Relaxed structures: TiO2

Biaxial strain was applied to TiO2 in the (001) plane. Positive strain is tensile. The atoms and the rest of the lattice relaxed, so that the only stress is the imposed one.

TiO2 (P21/c), -1.6% biaxial strain in the (001) plane, relaxed in PBEsol (VASP):
{"group": "P2_1/c", "cell": {"a": 4.707, "b": 4.789, "c": 5.058, "beta": 99.21}, "sites": [["O", "4e", 0.0651, 0.1757, 0.8498], ["O", "4e", 0.4392, 0.7419, 0.9703], ["Ti", "4e", 0.2802, 0.0526, 0.2132]]}

TiO2 (P21/c), -1.6% biaxial strain in the (001) plane, relaxed in PBE (SIESTA):
{"group": "P2_1/c", "cell": {"a": 4.77, "b": 4.831, "c": 5.147, "beta": 98.77}, "sites": [["O", "4e", 0.0623, 0.1838, 0.8572], ["O", "4e", 0.4425, 0.7434, 0.9609], ["Ti", "4e", 0.2772, 0.0516, 0.2156]]}

TiO2 (P21/c), -0.8% biaxial strain in the (001) plane, relaxed in PBEsol (VASP):
{"group": "P2_1/c", "cell": {"a": 4.745, "b": 4.828, "c": 5.03, "beta": 99.61}, "sites": [["O", "4e", 0.0654, 0.1735, 0.8478], ["O", "4e", 0.4412, 0.7417, 0.9706], ["Ti", "4e", 0.2795, 0.0535, 0.2132]]}

TiO2 (P21/c), -0.8% biaxial strain in the (001) plane, relaxed in PBE (SIESTA):
{"group": "P2_1/c", "cell": {"a": 4.809, "b": 4.87, "c": 5.115, "beta": 99.29}, "sites": [["O", "4e", 0.063, 0.1805, 0.8545], ["O", "4e", 0.4444, 0.7427, 0.9623], ["Ti", "4e", 0.277, 0.0533, 0.2156]]}

TiO2 (P21/c), +0.8% biaxial strain in the (001) plane, relaxed in PBEsol (VASP):
{"group": "P2_1/c", "cell": {"a": 4.822, "b": 4.905, "c": 4.981, "beta": 100.48}, "sites": [["O", "4e", 0.0658, 0.1688, 0.8438], ["O", "4e", 0.4456, 0.741, 0.9701], ["Ti", "4e", 0.278, 0.0553, 0.2133]]}

TiO2 (P21/c), +0.8% biaxial strain in the (001) plane, relaxed in PBE (SIESTA):
{"group": "P2_1/c", "cell": {"a": 4.886, "b": 4.949, "c": 5.075, "beta": 100.33}, "sites": [["O", "4e", 0.0631, 0.1764, 0.852], ["O", "4e", 0.4492, 0.7413, 0.9602], ["Ti", "4e", 0.2758, 0.0569, 0.2166]]}

TiO2 (P21/c), +1.6% biaxial strain in the (001) plane, relaxed in PBEsol (VASP):
{"group": "P2_1/c", "cell": {"a": 4.86, "b": 4.944, "c": 4.962, "beta": 100.96}, "sites": [["O", "4e", 0.0658, 0.1669, 0.8424], ["O", "4e", 0.448, 0.7405, 0.9688], ["Ti", "4e", 0.2772, 0.0564, 0.2136]]}

TiO2 (P21/c), +1.6% biaxial strain in the (001) plane, relaxed in PBE (SIESTA):
{"group": "P2_1/c", "cell": {"a": 4.925, "b": 4.988, "c": 5.073, "beta": 101.02}, "sites": [["O", "4e", 0.062, 0.1758, 0.8528], ["O", "4e", 0.4531, 0.74, 0.9553], ["Ti", "4e", 0.2746, 0.06, 0.2183]]}

TiO2 (P21/c), +1.6% biaxial strain in the (001) plane, other dimensions held, relaxed in PBEsol (VASP):
{"group": "P2_1/c", "cell": {"a": 4.86, "b": 4.944, "c": 5.007, "beta": 100.19}, "sites": [["O", "4e", 0.0646, 0.172, 0.848], ["O", "4e", 0.4494, 0.7403, 0.9648], ["Ti", "4e", 0.2768, 0.0574, 0.215]]}

TiO2 (P21/c), +1.6% biaxial strain in the (001) plane, other dimensions held, relaxed in PBE (SIESTA):
{"group": "P2_1/c", "cell": {"a": 4.925, "b": 4.988, "c": 5.096, "beta": 99.95}, "sites": [["O", "4e", 0.062, 0.1788, 0.8561], ["O", "4e", 0.4539, 0.7397, 0.9527], ["Ti", "4e", 0.2742, 0.0597, 0.219]]}
